Relaxed structures: HfZrO4

Shear strain was applied to HfZrO4 between [001] and [110]. The strain is the decrease of the right angle between them, in hundredths of a radian. Only the atoms relaxed in the strained cells.

HfZrO4 (P-4m2), +2.25% shear strain between [001] and [110], relaxed in PBEsol (VASP):
{"group": "C2", "cell": {"a": 5.048, "b": 5.048, "c": 5.154, "beta": 91.29}, "sites": [["Hf", "2a", 0, 0.9933, 0], ["O", "4c", 0.248, 0.7508, 0.2958], ["O", "4c", 0.2482, 0.2507, 0.2], ["Zr", "2b", 0, 0.5038, 0.5]]}

HfZrO4 (P-4m2), +6.75% shear strain between [001] and [110], relaxed in PBEsol (VASP):
{"group": "C2", "cell": {"a": 5.05, "b": 5.048, "c": 5.157, "beta": 93.87}, "sites": [["Hf", "2a", 0, 0.9822, 0], ["O", "4c", 0.2465, 0.7513, 0.2978], ["O", "4c", 0.2467, 0.2513, 0.1981], ["Zr", "2b", 0, 0.5127, 0.5]]}
